Relaxed structures: Au

In pure Au, one Au atom in 36 was replaced by Ag or Cd. All runs used one cell of 36 atoms, in which the atoms and the lattice relaxed.

Ag substituting for Au in Au (P63/mmc), 1 in 36, relaxed in PBE (VASP):
{"group": "P-6m2", "cell": {"a": 8.729, "c": 9.803}, "sites": [["Ag", "1a", 0, 0, 0], ["Au", "1b", 0, 0, 0.5], ["Au", "1c", "1/3", "2/3", 0], ["Au", "1d", "1/3", "2/3", 0.5], ["Au", "1e", "2/3", "1/3", 0], ["Au", "1f", "2/3", "1/3", 0.5], ["Au", "6l", 0.0001, 0.3326, 0], ["Au", "6m", 0.3334, 0.0001, 0.5], ["Au", "6n", 0.1111, 0.2221, 0.2494], ["Au", "6n", 0.1112, 0.5556, 0.2499], ["Au", "6n", 0.4442, 0.2221, 0.2496]]}

Cd substituting for Au in Au (P63/mmc), 1 in 36, relaxed in PBE (VASP):
{"group": "P-6m2", "cell": {"a": 8.723, "c": 9.857}, "sites": [["Au", "1b", 0, 0, 0.5], ["Au", "1c", "1/3", "2/3", 0], ["Au", "1d", "1/3", "2/3", 0.5], ["Au", "1e", "2/3", "1/3", 0], ["Au", "1f", "2/3", "1/3", 0.5], ["Au", "6l", 0.0002, 0.3336, 0], ["Au", "6m", 0.3338, 0.0004, 0.5], ["Au", "6n", 0.1114, 0.5557, 0.2504], ["Au", "6n", 0.1115, 0.2229, 0.2509], ["Au", "6n", 0.4444, 0.2222, 0.2499], ["Cd", "1a", 0, 0, 0]]}
